Crystal record: VWS2Se2 (Cm)

VWS2Se2 was built from MoSSe (Cm; itself made from MoSe2 by substitution) by replacing 50% of the Mo by W in an ordered pattern, then replacing Mo by V.

Our DFT code relaxed the cell in r2SCAN+rVV10, with our DFT code's soft PAW datasets, plane waves to 500 eV, Gaussian smearing of 0.1 eV. That geometry also served for the hybrid HSE06 (our DFT code) and optB88-vdW (VASP). A copy was also relaxed with rVV10 (our DFT code).

Computing times, on virtual CPUs of a shared Intel Xeon server
Method | k-points | One run
r2SCAN+rVV10 (our DFT code) | 11×7×11 | 3.1 min on 2 CPUs
r2SCAN+rVV10 (VASP) | 11×7×11 | not given
rVV10 (our DFT code) | 11×7×11 | 4 min on 1 CPU
optB88-vdW (VASP) | 11×7×11 | not given
SCAN+rVV10 (VASP) | 11×7×11 | not given
r2SCAN+SOC (our DFT code) | 11×7×11 | 3.7 min on 4 CPUs
HSE06 (our DFT code) | 10×7×10 | 3.2 min on 8 CPUs
PBEsol+DMFT (w2dynamics) | 12×6×12 | not given
One run is the wall time to compute the 6-atom cell from scratch, at fixed geometry with those k-points, plus any analysis of its bands, orbitals and charges, which differs between methods. DMFT's k-points and times are for primitive cells, which can have fewer atoms, and one run covers its bands and all the iterations of its loop.

The formation energy's elemental references include the S8 molecule. HSE06 tends to make a metal's bands too wide and its moments too large, so a GGA is often nearer to measurement. The density of states is a broadened average over interpolated bands, and can be 20% or more from the value at the Fermi level itself.

data_VWS2Se2
_symmetry_space_group_name_H-M 'Cm'
_symmetry_Int_Tables_number 8
_cell_length_a 12.51
_cell_length_b 3.245
_cell_length_c 5.619
_cell_angle_alpha 90
_cell_angle_beta 97.54
_cell_angle_gamma 90
loop_
_atom_site_label
_atom_site_fract_x
_atom_site_fract_y
_atom_site_fract_z
S1 0.6164 0 0.8738
S2 0.8838 0 0.2913
Se1 0.3652 0 0.8
Se2 0.1347 0 0.367
W1 0.9988 0 0.6611
V1 0.5001 0 0.1731

Property | r2SCAN+rVV10 | HSE06 | rVV10 | optB88-vdW
Formation energy (eV/atom) | −0.863 | n/a | −0.736 | n/a
Volume per atom (Å³) | 18.84 | n/a | 19.45 | n/a
Density of states at E_F (states/eV per atom) | 0.47 | 0.34 | 0.57 | 0.53

It has no band gap in r2SCAN+rVV10, and the states at the Fermi level are mainly V d and W d. It has none in HSE06 either. Dynamical mean-field theory (PBEsol+DMFT in w2dynamics; U = 4.9 eV and J = 0.64 eV on V d; a static U of 3 eV on S p and 3 eV on Se p) describes the paramagnet at 600 K. Such results depend on U and J, and some true Mott insulators stay metals. The paramagnet is a Fermi liquid. It has a mass enhancement of 1.2 and no large unscreened d moment.